Magnetic moments of Co21In2B6 (Fm-3m)

The starting structure is Materials Project mp-1194164.

VASP relaxed the atoms and the lattice in PBE, with PBE PAW potentials (B, Co, In_d), a 520 eV cutoff, Gaussian smearing of 0.1 eV and 4×4×4 k-points along the computed cell's own vectors. The spins are collinear and spin–orbit coupling is left out, so no moment has an orbital part. An atom's moment is the part within a sphere round it, so the atoms' moments needn't add up to the cell's. In a test, such moments on V to Ni lay typically 0.2 to 0.4 μB from measured ordered moments.

Computing times, on virtual CPUs of a shared server
Method | k-points | Work | Runs | Total CPU time
PBE (VASP) | 4×4×4 | 1 cell of 29 atoms, relaxed | 2 | 42 min
A total includes any relaxation, mostly from another method's geometry, and further runs for band edges, spin states, other properties or references, whose cells and meshes can differ.

The PBE formation energy is against the pure elements, each relaxed by the same method, and has no fitted corrections. In a test on known compounds, such values lay typically 0.05 eV per atom from measured enthalpies, and over 0.18 in one case of ten. It doesn't show whether the crystal is stable against other compounds.

Net spin moment of the 29-atom cell: PBE gives 21.47 μB
Formation energy: PBE gives −0.139 eV/atom
Volume: PBE gives 10.20 Å³ per atom

In PBE the state given has parallel spins, and no gap or one of under 0.1 eV. Its spins started with sizes of 2.5 μB on Co. The crystal was relaxed from a start with parallel spins. No other order was tried, so the true one is left open. The relaxation kept the symmetry of the atoms and their starting spins. Any distortions of under 0.02 Å were then averaged out.

The crystal is cubic (Fm-3m). Its 29-atom cell in fractional coordinates:
a, b, c = 7.478, 7.478, 7.478 Å; α, β, γ = 60°, 60°, 60°
B 0.7247 0.7247 0.2753
B 0.2753 0.7247 0.2753
B 0.7247 0.2753 0.2753
B 0.2753 0.2753 0.7247
B 0.7247 0.2753 0.7247
B 0.2753 0.7247 0.7247
Co 0 0 0
Co 0.6135 0.6135 0.1596
Co 0.6135 0.1596 0.6135
Co 0.1596 0.6135 0.6135
Co 0.6135 0.6135 0.6135
Co 0.3865 0.3865 0.8404
Co 0.3865 0.8404 0.3865
Co 0.8404 0.3865 0.3865
Co 0.3865 0.3865 0.3865
Co 0 0 0.3353
Co 0.6647 0 0.3353
Co 0 0.6647 0.3353
Co 0.6647 0.3353 0
Co 0 0.3353 0
Co 0 0.3353 0.6647
Co 0.3353 0.6647 0
Co 0.3353 0 0.6647
Co 0.3353 0 0
Co 0 0 0.6647
Co 0 0.6647 0
Co 0.6647 0 0
In 0.75 0.75 0.75
In 0.25 0.25 0.25

Spin moments in μB, in the same order of atoms:
PBE: −0.07 −0.07 −0.07 −0.07 −0.07 −0.07 1.75 0.67 0.67 0.67 0.67 0.67 0.67 0.67 0.67 1.27 1.27 1.27 1.27 1.27 1.27 1.27 1.27 1.27 1.27 1.27 1.27 −0.07 −0.07